Relaxed structures: TmH3

In TmH3, one Tm atom in 6 was replaced by Ti, Sr or Eu. All runs used one cell of 24 atoms, in which the atoms and the lattice relaxed.

TmH3 (P63/mmc), spin-polarized, relaxed in PBEsol (our DFT code):
{"group": "P6_3/mmc", "cell": {"a": 3.561, "c": 6.403}, "sites": [["H", "2b", 0, 0, 0.25], ["H", "4f", "1/3", "2/3", 0.0924], ["Tm", "2d", "1/3", "2/3", 0.75]]}

TmH3 (P63/mmc), spin-polarized, relaxed in r2SCAN (VASP):
{"group": "P6_3/mmc", "cell": {"a": 3.583, "c": 6.469}, "sites": [["H", "2b", 0, 0, 0.25], ["H", "4f", "1/3", "2/3", 0.0905], ["Tm", "2d", "1/3", "2/3", 0.75]]}

TmH3 (P63/mmc), spin-polarized, relaxed in HSE06 (our DFT code):
{"group": "P6_3/mmc", "cell": {"a": 3.585, "c": 6.457}, "sites": [["H", "2b", 0, 0, 0.25], ["H", "4f", "1/3", "2/3", 0.0924], ["Tm", "2d", "1/3", "2/3", 0.75]]}

Ti substituting for Tm in TmH3 (P63/mmc), 1 in 6, spin-polarized, relaxed in PBEsol (our DFT code):
{"group": "P-62m", "cell": {"a": 6.037, "c": 6.29}, "sites": [["H", "2e", 0, 0, 0.1798], ["H", "3f", 0, 0.6641, 0], ["H", "3g", 0, 0.6946, 0.5], ["H", "4h", "1/3", "2/3", 0.1597], ["H", "6i", 0, 0.2982, 0.3529], ["Ti", "1b", 0, 0, 0.5], ["Tm", "2d", "1/3", "2/3", 0.5], ["Tm", "3f", 0, 0.3309, 0]]}

Ti substituting for Tm in TmH3 (P63/mmc), 1 in 6, spin-polarized, relaxed in HSE06 (our DFT code) (doubtful):
{"group": "P-62m", "cell": {"a": 6.09, "c": 6.304}, "sites": [["H", "2e", 0, 0, 0.3219], ["H", "3f", 0, 0.695, 0], ["H", "3g", 0, 0.6652, 0.5], ["H", "4h", "1/3", "2/3", 0.3417], ["H", "6i", 0, 0.3304, 0.1521], ["Ti", "1a", 0, 0, 0], ["Tm", "2c", "1/3", "2/3", 0], ["Tm", "3g", 0, 0.3321, 0.5]]}

Sr substituting for Tm in TmH3 (P63/mmc), 1 in 6, spin-polarized, relaxed in PBEsol (our DFT code):
{"group": "P-62m", "cell": {"a": 6.268, "c": 6.546}, "sites": [["H", "2e", 0, 0, 0.3591], ["H", "3f", 0, 0.6467, 0], ["H", "3g", 0, 0.6678, 0.5], ["H", "4h", "1/3", "2/3", 0.3457], ["H", "6i", 0, 0.3624, 0.1688], ["Sr", "1a", 0, 0, 0], ["Tm", "2c", "1/3", "2/3", 0], ["Tm", "3g", 0, 0.3337, 0.5]]}

Sr substituting for Tm in TmH3 (P63/mmc), 1 in 6, spin-polarized, relaxed in r2SCAN (VASP):
{"group": "P-62m", "cell": {"a": 6.305, "c": 6.608}, "sites": [["H", "2e", 0, 0, 0.144], ["H", "3f", 0, 0.3334, 0], ["H", "3g", 0, 0.3528, 0.5], ["H", "4h", "1/3", "2/3", 0.1569], ["H", "6i", 0, 0.6419, 0.3296], ["Sr", "1b", 0, 0, 0.5], ["Tm", "2d", "1/3", "2/3", 0.5], ["Tm", "3f", 0, 0.6674, 0]]}

Eu substituting for Tm in TmH3 (P63/mmc), 1 in 6, spin-polarized, relaxed in PBEsol (our DFT code):
{"group": "P-62m", "cell": {"a": 6.221, "c": 6.46}, "sites": [["Eu", "1b", 0, 0, 0.5], ["H", "2e", 0, 0, 0.1509], ["H", "3f", 0, 0.6686, 0], ["H", "3g", 0, 0.6587, 0.5], ["H", "4h", "1/3", "2/3", 0.158], ["H", "6i", 0, 0.3388, 0.34], ["Tm", "2d", "1/3", "2/3", 0.5], ["Tm", "3f", 0, 0.3351, 0]]}

Eu substituting for Tm in TmH3 (P63/mmc), 1 in 6, spin-polarized, relaxed in HSE06 (our DFT code):
{"group": "P-62m", "cell": {"a": 6.259, "c": 6.531}, "sites": [["Eu", "1b", 0, 0, 0.5], ["H", "2e", 0, 0, 0.1503], ["H", "3f", 0, 0.6671, 0], ["H", "3g", 0, 0.6601, 0.5], ["H", "4h", "1/3", "2/3", 0.1574], ["H", "6i", 0, 0.3376, 0.3397], ["Tm", "2d", "1/3", "2/3", 0.5], ["Tm", "3f", 0, 0.3337, 0]]}
